Relaxed structures: Ca4Mg4Si3Ge

Biaxial strain was applied to Ca4Mg4Si3Ge in the (001) plane. Positive strain is tensile. The atoms and the rest of the lattice relaxed, so that the only stress is the imposed one.

Ca4Mg4Si3Ge (I4mm), relaxed in SOGGA11 (VASP):
{"group": "I4mm", "cell": {"a": 6.374, "c": 15.046}, "sites": [["Ca", "2a", 0, 0, 0.074], ["Ca", "2a", 0, 0, 0.5738], ["Ca", "4b", 0, 0.5, 0.4259], ["Ge", "2a", 0, 0, 0.3634], ["Mg", "8c", 0.2494, 0.2494, 0.7498], ["Si", "2a", 0, 0, 0.8616], ["Si", "4b", 0, 0.5, 0.1381]]}

Ca4Mg4Si3Ge (I4mm), +0.5% biaxial strain in the (001) plane, relaxed in HSE06 (VASP):
{"group": "I4mm", "cell": {"a": 6.234, "c": 14.578}, "sites": [["Ca", "2a", 0, 0, 0.0778], ["Ca", "2a", 0, 0, 0.5771], ["Ca", "4b", 0, 0.5, 0.4228], ["Ge", "2a", 0, 0, 0.8665], ["Mg", "8c", 0.2494, 0.2494, 0.2496], ["Si", "2a", 0, 0, 0.3645], ["Si", "4b", 0, 0.5, 0.135]]}

Ca4Mg4Si3Ge (I4mm), +0.5% biaxial strain in the (001) plane, relaxed in PBEsol (VASP):
{"group": "I4mm", "cell": {"a": 6.179, "c": 14.501}, "sites": [["Ca", "2a", 0, 0, 0.0775], ["Ca", "2a", 0, 0, 0.5769], ["Ca", "4b", 0, 0.5, 0.423], ["Ge", "2a", 0, 0, 0.8681], ["Mg", "8c", 0.2496, 0.2496, 0.2497], ["Si", "2a", 0, 0, 0.3661], ["Si", "4b", 0, 0.5, 0.1334]]}

Ca4Mg4Si3Ge (I4mm), +0.5% biaxial strain in the (001) plane, relaxed in r2SCAN (VASP):
{"group": "I4mm", "cell": {"a": 6.232, "c": 14.53}, "sites": [["Ca", "2a", 0, 0, 0.0776], ["Ca", "2a", 0, 0, 0.5772], ["Ca", "4b", 0, 0.5, 0.4226], ["Ge", "2a", 0, 0, 0.8664], ["Mg", "8c", 0.2496, 0.2496, 0.2497], ["Si", "2a", 0, 0, 0.3645], ["Si", "4b", 0, 0.5, 0.1351]]}

Ca4Mg4Si3Ge (I4mm), +0.5% biaxial strain in the (001) plane, relaxed in SOGGA11 (VASP):
{"group": "I4mm", "cell": {"a": 6.406, "c": 14.997}, "sites": [["Ca", "2a", 0, 0, 0.0739], ["Ca", "2a", 0, 0, 0.5736], ["Ca", "4b", 0, 0.5, 0.426], ["Ge", "2a", 0, 0, 0.3632], ["Mg", "8c", 0.2494, 0.2494, 0.7498], ["Si", "2a", 0, 0, 0.8615], ["Si", "4b", 0, 0.5, 0.1383]]}

Ca4Mg4Si3Ge (I4mm), +1% biaxial strain in the (001) plane, relaxed in HSE06 (VASP):
{"group": "I4mm", "cell": {"a": 6.265, "c": 14.529}, "sites": [["Ca", "2a", 0, 0, 0.0771], ["Ca", "2a", 0, 0, 0.5779], ["Ca", "4b", 0, 0.5, 0.4227], ["Ge", "2a", 0, 0, 0.3663], ["Mg", "8c", 0.2494, 0.2494, 0.7496], ["Si", "2a", 0, 0, 0.8644], ["Si", "4b", 0, 0.5, 0.1352]]}

Ca4Mg4Si3Ge (I4mm), +1% biaxial strain in the (001) plane, relaxed in PBEsol (VASP):
{"group": "I4mm", "cell": {"a": 6.21, "c": 14.451}, "sites": [["Ca", "2a", 0, 0, 0.0776], ["Ca", "2a", 0, 0, 0.5769], ["Ca", "4b", 0, 0.5, 0.4229], ["Ge", "2a", 0, 0, 0.8679], ["Mg", "8c", 0.2496, 0.2496, 0.2497], ["Si", "2a", 0, 0, 0.3659], ["Si", "4b", 0, 0.5, 0.1336]]}

Ca4Mg4Si3Ge (I4mm), +1% biaxial strain in the (001) plane, relaxed in r2SCAN (VASP):
{"group": "I4mm", "cell": {"a": 6.263, "c": 14.479}, "sites": [["Ca", "2a", 0, 0, 0.0777], ["Ca", "2a", 0, 0, 0.5773], ["Ca", "4b", 0, 0.5, 0.4226], ["Ge", "2a", 0, 0, 0.8662], ["Mg", "8c", 0.2496, 0.2496, 0.2497], ["Si", "2a", 0, 0, 0.3643], ["Si", "4b", 0, 0.5, 0.1353]]}

Ca4Mg4Si3Ge (I4mm), +1% biaxial strain in the (001) plane, relaxed in SOGGA11 (VASP):
{"group": "I4mm", "cell": {"a": 6.438, "c": 14.949}, "sites": [["Ca", "2a", 0, 0, 0.0735], ["Ca", "2a", 0, 0, 0.5737], ["Ca", "4b", 0, 0.5, 0.4262], ["Ge", "2a", 0, 0, 0.8627], ["Mg", "8c", 0.2494, 0.2494, 0.2498], ["Si", "2a", 0, 0, 0.3613], ["Si", "4b", 0, 0.5, 0.1385]]}

Ca4Mg4Si3Ge (I4mm), +1.5% biaxial strain in the (001) plane, relaxed in HSE06 (VASP):
{"group": "I4mm", "cell": {"a": 6.296, "c": 14.479}, "sites": [["Ca", "2a", 0, 0, 0.0779], ["Ca", "2a", 0, 0, 0.5772], ["Ca", "4b", 0, 0.5, 0.4227], ["Ge", "2a", 0, 0, 0.866], ["Mg", "8c", 0.2494, 0.2494, 0.2496], ["Si", "2a", 0, 0, 0.3641], ["Si", "4b", 0, 0.5, 0.1354]]}

Ca4Mg4Si3Ge (I4mm), +1.5% biaxial strain in the (001) plane, relaxed in PBEsol (VASP):
{"group": "I4mm", "cell": {"a": 6.241, "c": 14.401}, "sites": [["Ca", "2a", 0, 0, 0.0777], ["Ca", "2a", 0, 0, 0.577], ["Ca", "4b", 0, 0.5, 0.4228], ["Ge", "2a", 0, 0, 0.8676], ["Mg", "8c", 0.2496, 0.2496, 0.2497], ["Si", "2a", 0, 0, 0.3657], ["Si", "4b", 0, 0.5, 0.1338]]}

Ca4Mg4Si3Ge (I4mm), +1.5% biaxial strain in the (001) plane, relaxed in r2SCAN (VASP):
{"group": "I4mm", "cell": {"a": 6.294, "c": 14.428}, "sites": [["Ca", "2a", 0, 0, 0.0778], ["Ca", "2a", 0, 0, 0.5773], ["Ca", "4b", 0, 0.5, 0.4225], ["Ge", "2a", 0, 0, 0.8659], ["Mg", "8c", 0.2496, 0.2496, 0.2497], ["Si", "2a", 0, 0, 0.3641], ["Si", "4b", 0, 0.5, 0.1355]]}

Ca4Mg4Si3Ge (I4mm), +1.5% biaxial strain in the (001) plane, relaxed in SOGGA11 (VASP):
{"group": "I4mm", "cell": {"a": 6.47, "c": 14.899}, "sites": [["Ca", "2a", 0, 0, 0.0733], ["Ca", "2a", 0, 0, 0.5737], ["Ca", "4b", 0, 0.5, 0.4264], ["Ge", "2a", 0, 0, 0.8623], ["Mg", "8c", 0.2494, 0.2494, 0.2498], ["Si", "2a", 0, 0, 0.3612], ["Si", "4b", 0, 0.5, 0.1388]]}

Ca4Mg4Si3Ge (I4mm), +1.5% biaxial strain in the (001) plane, other dimensions held, relaxed in HSE06 (VASP):
{"group": "I4mm", "cell": {"a": 6.296, "c": 14.626}, "sites": [["Ca", "2a", 0, 0, 0.0779], ["Ca", "2a", 0, 0, 0.5772], ["Ca", "4b", 0, 0.5, 0.4227], ["Ge", "2a", 0, 0, 0.866], ["Mg", "8c", 0.2494, 0.2494, 0.2496], ["Si", "2a", 0, 0, 0.3641], ["Si", "4b", 0, 0.5, 0.1354]]}

Ca4Mg4Si3Ge (I4mm), +1.5% biaxial strain in the (001) plane, other dimensions held, relaxed in PBEsol (VASP):
{"group": "I4mm", "cell": {"a": 6.241, "c": 14.55}, "sites": [["Ca", "2a", 0, 0, 0.0776], ["Ca", "2a", 0, 0, 0.577], ["Ca", "4b", 0, 0.5, 0.4228], ["Ge", "2a", 0, 0, 0.8676], ["Mg", "8c", 0.2496, 0.2496, 0.2497], ["Si", "2a", 0, 0, 0.3656], ["Si", "4b", 0, 0.5, 0.1339]]}

Ca4Mg4Si3Ge (I4mm), +1.5% biaxial strain in the (001) plane, other dimensions held, relaxed in r2SCAN (VASP):
{"group": "I4mm", "cell": {"a": 6.294, "c": 14.578}, "sites": [["Ca", "2a", 0, 0, 0.0778], ["Ca", "2a", 0, 0, 0.5773], ["Ca", "4b", 0, 0.5, 0.4225], ["Ge", "2a", 0, 0, 0.866], ["Mg", "8c", 0.2496, 0.2496, 0.2497], ["Si", "2a", 0, 0, 0.3641], ["Si", "4b", 0, 0.5, 0.1355]]}

Ca4Mg4Si3Ge (I4mm), +1.5% biaxial strain in the (001) plane, other dimensions held, relaxed in SOGGA11 (VASP):
{"group": "I4mm", "cell": {"a": 6.47, "c": 15.046}, "sites": [["Ca", "2a", 0, 0, 0.0735], ["Ca", "2a", 0, 0, 0.5738], ["Ca", "4b", 0, 0.5, 0.4262], ["Ge", "2a", 0, 0, 0.8623], ["Mg", "8c", 0.2494, 0.2494, 0.2498], ["Si", "2a", 0, 0, 0.3611], ["Si", "4b", 0, 0.5, 0.1388]]}
